Crystal record: Au3AsSe2S (Cm)

This crystal was modelled from Tl3AsSe3 (R3m) by replacing 33.3% of the Se by S in an ordered pattern, then replacing Tl by Au.

How was it computed?
We optimised the atoms and lattice with plane-wave PBEsol in VASP, keeping the symmetry.

Computing times, on virtual CPUs of a shared server
Method | k-points | One run
PBEsol (VASP) | 6×6×6 | 3.3 min on 1 CPU
One run is the wall time to compute the 7-atom cell from scratch, at fixed geometry with those k-points, plus any analysis of its bands, orbitals and charges, which differs between methods.

The cell's proportions changed by 64% as it relaxed. A machine-learned potential finds that this structure, once disturbed, distorts and gains at least 73 meV per atom. The density of states is a broadened average over interpolated bands, and can be 20% or more from the value at the Fermi level itself. The formation energy's elemental references include the S8 molecule.

Where are the atoms?
The crystal is monoclinic (Cm). Its primitive cell in fractional coordinates:
a, b, c = 4.925, 5.974, 5.974 Å; α, β, γ = 89.88°, 116.02°, 116.02°
As 0.5652 0.6852 0.6852
S 0.1412 0.8025 0.8025
Se 0.7602 0.6494 0.1582
Se 0.7602 0.1582 0.6494
Au 0.1707 0.4817 0.1461
Au 0.5208 0.1658 0.1658
Au 0.1707 0.1461 0.4817

What does the calculation predict?
Method | Formation energy (eV/atom) | Volume per atom (Å³) | Density of states at E_F (states/eV per atom)
PBEsol | 0.099 | 19.71 | 0.25

It has no band gap in PBEsol, and the states at the Fermi level are mainly Au d and Se p. The machine-learned potential SevenNet-0 has no result, as it relaxes the crystal to another structure.

What is known of its stability?
In PBEsol it is unstable against its elements.